Relaxed structures: Mg3HgSTe3

One point defect at a time was put into Mg3HgSTe3: S vacancy; O interstitial. The perfect cell has 32 atoms. Its lattice was held, and the atoms relaxed.

A neutral S vacancy in Mg3HgSTe3 (P3m1), 32-atom cell, relaxed in PBEsol (VASP):
{"group": "P3m1", "cell": {"a": 8.907, "c": 14.323}, "sites": [["Hg", "1c", "2/3", "1/3", 0.7492], ["Hg", "3d", 0.1645, 0.3291, 0.7652], ["Mg", "1a", 0, 0, 0.0638], ["Mg", "1a", 0, 0, 0.4874], ["Mg", "1c", "2/3", "1/3", 0.226], ["Mg", "3d", 0.003, 0.5015, 0.4878], ["Mg", "3d", 0.1755, 0.351, 0.2186], ["Mg", "3d", 0.5003, 0.0006, 0.0185], ["S", "3d", 0.5011, 0.0022, 0.1894], ["Te", "1a", 0, 0, 0.6837], ["Te", "1c", "2/3", "1/3", 0.422], ["Te", "1c", "2/3", "1/3", 0.9489], ["Te", "3d", 0.0069, 0.5034, 0.6854], ["Te", "3d", 0.1587, 0.3175, 0.9622], ["Te", "3d", 0.1658, 0.3315, 0.415]]}

A neutral O interstitial in Mg3HgSTe3 (P3m1), 32-atom cell, relaxed in PBEsol (VASP):
33
Lattice="8.9065 0 0 -4.4533 7.7133 0 0 0 14.3234" pbc="T T T"
Mg 1.953 6.599 0.188
Mg 0.027 2.571 0.327
Mg 4.5 3.001 0.383
Mg -2.564 6.194 0.382
O 4.85 4.927 0.674
S 2.242 6.433 2.59
Mg 4.529 5.113 2.718
S 4.499 2.475 2.774
S 0.022 2.573 2.757
S -2.109 6.458 2.773
Mg 6.708 1.235 3.203
Mg 2.289 1.264 3.175
Mg 0.07 5.166 3.203
Te 4.561 5.094 5.829
Te 2.301 1.256 5.971
Te 6.798 1.112 6.054
Te 0.221 5.149 6.054
Mg 4.573 2.531 6.798
Mg -2.12 6.365 6.801
Mg 0.075 2.543 6.872
Mg 2.49 6.29 7.184
Te 4.409 2.206 9.646
Te -1.934 6.673 9.648
Te 0.001 2.592 9.724
Hg 5.187 4.728 10.109
Te 2.587 6.236 10.214
Hg 6.75 1.242 10.868
Hg 0.081 5.139 10.864
Hg 2.039 1.417 11.159
Te 3.984 5.427 12.921
Te 6.581 1.503 13.644
Te -0.227 5.141 13.642
Te 2.33 1.241 13.865
